Relaxed structures: Sr2TiO4

In Sr2TiO4, one O atom in 20 (next to 2 Ti) was replaced by P or Se. All runs used one cell of 35 atoms, in which the atoms and the lattice relaxed.

Sr2TiO4 (I4/mmm), relaxed in vdW-DF3-opt2 (Quantum ESPRESSO):
{"group": "I4/mmm", "cell": {"a": 3.888, "c": 12.58}, "sites": [["O", "4c", 0, 0.5, 0], ["O", "4e", 0, 0, 0.1586], ["Sr", "4e", 0, 0, 0.3547], ["Ti", "2a", 0, 0, 0]]}

P substituting for O (next to 2 Ti) in Sr2TiO4 (I4/mmm), 1 in 20, spin-polarized, relaxed in HSE06 (our DFT code):
35
Lattice="-8.0491 4.0403 -0.0229 4.0082 8.0484 -0.0525 6.0308 2.0435 -6.2373" pbc="T T T"
O -0.111 10.005 -6.183
O 3.986 10.04 -6.19
Ti 2.16 9.904 -6.116
P 1.899 12.293 -5.412
Sr 4.105 4.063 -4.53
Sr 3.946 7.881 -4.496
Sr 0.026 8.009 -4.467
Sr 0.496 4.029 -4.354
O 1.997 6.087 -4.371
O -2.046 6.444 -4.399
O 5.852 6.045 -4.35
O 2.024 9.472 -4.291
O 6.143 10.181 -4.322
Sr -0.619 12.069 -4.334
O -4.076 3.868 -2.016
O 0.084 4.19 -2
O 4.057 7.752 -2.018
O -0.241 8.057 -2.022
Sr 1.894 10.175 -1.979
Sr -1.882 6.017 -1.913
O -4.107 8.255 -1.86
Sr 2.17 2.21 -1.793
Sr -2.095 9.964 -1.804
Sr 2.119 6.023 -1.74
O -0.104 2.115 -0.273
O -3.946 5.984 -0.269
O 1.888 8.233 -0.291
Ti 0.144 0.22 -0.192
O -6.039 4.277 -0.152
Ti 0.079 8.065 -0.162
Ti -3.972 4.012 -0.132
O -2.072 4.029 -0.143
Ti 0.064 4.02 -0.09
O -0.018 6.081 -0.064
O -0.085 10.089 -0.124

P substituting for O (next to 2 Ti) in Sr2TiO4 (I4/mmm), 1 in 20, spin-polarized, relaxed in PBEsol (our DFT code):
35
Lattice="-7.945 4.0127 -0.0267 3.9656 8.0118 -0.0506 5.9545 2.0388 -6.2262" pbc="T T T"
O -0.055 9.977 -6.172
O 3.958 10.018 -6.169
Ti 2.086 9.89 -6.08
P 1.889 12.243 -5.403
Sr 4.044 4.051 -4.517
Sr 3.895 7.858 -4.499
Sr -0.019 7.982 -4.476
Sr 0.49 4.011 -4.355
O -2.03 6.363 -4.384
O 1.991 6.044 -4.346
O 5.82 5.997 -4.314
O 1.989 9.423 -4.255
O 6.082 10.136 -4.31
Sr -0.595 12.007 -4.322
O -3.969 3.876 -2.028
O 0.111 4.149 -2.01
O 4.02 7.688 -2.047
O -0.236 7.996 -2.04
Sr 1.874 10.149 -1.966
Sr -1.903 5.996 -1.905
O -4.038 8.182 -1.9
Sr 2.136 2.215 -1.786
Sr 2.079 5.985 -1.756
Sr -2.069 9.896 -1.803
O -0.067 2.097 -0.257
O 1.913 8.194 -0.304
Ti 0.087 0.212 -0.226
O -5.941 4.223 -0.158
O -3.894 5.959 -0.243
Ti 0.065 8.028 -0.164
Ti -3.958 4.003 -0.121
O -1.999 4.018 -0.125
Ti 0.038 4.024 -0.085
O -0.012 6.043 -0.065
O -0.057 10.037 -0.14

P substituting for O (next to 2 Ti) in Sr2TiO4 (I4/mmm), 1 in 20, spin-polarized, relaxed in r2SCAN (our DFT code):
35
Lattice="-8.0044 4.0431 -0.0264 3.9907 8.0635 -0.0503 5.9968 2.0492 -6.2692" pbc="T T T"
O -0.08 10.02 -6.225
O 3.977 10.047 -6.237
Ti 2.116 9.928 -6.145
P 1.9 12.29 -5.523
Sr 4.072 4.083 -4.536
Sr 3.941 7.921 -4.527
Sr -0.003 8.033 -4.499
Sr 0.472 4.039 -4.381
O 1.995 6.087 -4.379
O -2.041 6.427 -4.4
Sr -0.579 12.097 -4.359
O 5.851 6.057 -4.35
O 2.01 9.497 -4.304
O 6.093 10.188 -4.341
O -4.025 3.885 -2.032
O 0.082 4.168 -2.016
O 4.038 7.812 -2.045
O -0.208 8.058 -2.041
Sr 1.9 10.187 -1.974
Sr -1.904 6.041 -1.914
O -4.078 8.242 -1.907
Sr 2.135 2.202 -1.805
Sr 2.079 6.044 -1.781
Sr -2.072 9.982 -1.821
O -3.931 5.988 -0.254
O 1.905 8.249 -0.272
Ti 0.112 0.223 -0.197
O -0.088 2.119 -0.236
Ti 0.071 8.083 -0.155
Ti -3.965 4.024 -0.122
O -2.037 4.04 -0.125
Ti 0.055 4.043 -0.082
O -5.995 4.265 -0.146
O -0.003 6.079 -0.066
O -0.076 10.101 -0.125

Se substituting for O (next to 2 Ti) in Sr2TiO4 (I4/mmm), 1 in 20, relaxed in HSE06 (our DFT code):
{"group": "C2/m", "cell": {"a": 12.419, "b": 12.533, "c": 8.855, "beta": 133.04}, "sites": [["O", "2c", 0, 0, 0.5], ["O", "4g", 0, 0.3428, 0], ["O", "4i", 0.0871, 0, 0.8711], ["O", "4i", 0.1156, 0.5, 0.9284], ["O", "4i", 0.1792, 0, 0.2701], ["O", "4i", 0.1932, 0.5, 0.3017], ["O", "8j", 0.1136, 0.1571, 0.4198], ["O", "8j", 0.2346, 0.3442, 0.8544], ["Se", "2d", 0, 0.5, 0.5], ["Sr", "4g", 0, 0.145, 0], ["Sr", "8j", 0.1033, 0.3496, 0.3771], ["Sr", "8j", 0.1992, 0.1475, 0.7977], ["Ti", "2b", 0, 0.5, 0], ["Ti", "4i", 0.1058, 0, 0.4074], ["Ti", "4i", 0.2342, 0.5, 0.8518]]}

Se substituting for O (next to 2 Ti) in Sr2TiO4 (I4/mmm), 1 in 20, relaxed in PBEsol (our DFT code):
{"group": "C2/m", "cell": {"a": 12.378, "b": 12.491, "c": 8.825, "beta": 133.12}, "sites": [["O", "2b", 0, 0.5, 0], ["O", "4h", 0, 0.1586, 0.5], ["O", "4i", 0.0867, 0.5, 0.371], ["O", "4i", 0.115, 0, 0.4267], ["O", "4i", 0.1804, 0.5, 0.7725], ["O", "4i", 0.1932, 0, 0.8005], ["O", "8j", 0.1141, 0.3415, 0.921], ["O", "8j", 0.2346, 0.1572, 0.3543], ["Se", "2a", 0, 0, 0], ["Sr", "4h", 0, 0.3554, 0.5], ["Sr", "8j", 0.1035, 0.1502, 0.8773], ["Sr", "8j", 0.1989, 0.3526, 0.2975], ["Ti", "2c", 0, 0, 0.5], ["Ti", "4i", 0.1068, 0.5, 0.909], ["Ti", "4i", 0.2335, 0, 0.3511]]}

Se substituting for O (next to 2 Ti) in Sr2TiO4 (I4/mmm), 1 in 20, relaxed in r2SCAN (our DFT code):
{"group": "C2/m", "cell": {"a": 12.434, "b": 12.588, "c": 8.867, "beta": 133.12}, "sites": [["O", "2b", 0, 0.5, 0], ["O", "4h", 0, 0.1577, 0.5], ["O", "4i", 0.0873, 0.5, 0.3718], ["O", "4i", 0.1155, 0, 0.4279], ["O", "4i", 0.1797, 0.5, 0.7712], ["O", "4i", 0.1935, 0, 0.8016], ["O", "8j", 0.1127, 0.3423, 0.9189], ["O", "8j", 0.2335, 0.1566, 0.3528], ["Se", "2a", 0, 0, 0], ["Sr", "4h", 0, 0.355, 0.5], ["Sr", "8j", 0.1029, 0.1505, 0.8772], ["Sr", "8j", 0.1985, 0.3527, 0.2969], ["Ti", "2c", 0, 0, 0.5], ["Ti", "4i", 0.1063, 0.5, 0.908], ["Ti", "4i", 0.2335, 0, 0.3509]]}

Se substituting for O (next to 2 Ti) in Sr2TiO4 (I4/mmm), 1 in 20, relaxed in vdW-DF3-opt2 (Quantum ESPRESSO):
{"group": "C2/m", "cell": {"a": 12.421, "b": 12.591, "c": 8.859, "beta": 133.15}, "sites": [["O", "2b", 0, 0.5, 0], ["O", "4h", 0, 0.1586, 0.5], ["O", "4i", 0.0872, 0.5, 0.3718], ["O", "4i", 0.115, 0, 0.4271], ["O", "4i", 0.1803, 0.5, 0.772], ["O", "4i", 0.1934, 0, 0.8014], ["O", "8j", 0.1124, 0.3415, 0.9187], ["O", "8j", 0.2324, 0.1574, 0.3514], ["Se", "2a", 0, 0, 0], ["Sr", "4h", 0, 0.355, 0.5], ["Sr", "8j", 0.1024, 0.1505, 0.8771], ["Sr", "8j", 0.1984, 0.3526, 0.2968], ["Ti", "2c", 0, 0, 0.5], ["Ti", "4i", 0.1069, 0.5, 0.9089], ["Ti", "4i", 0.2332, 0, 0.3503]]}
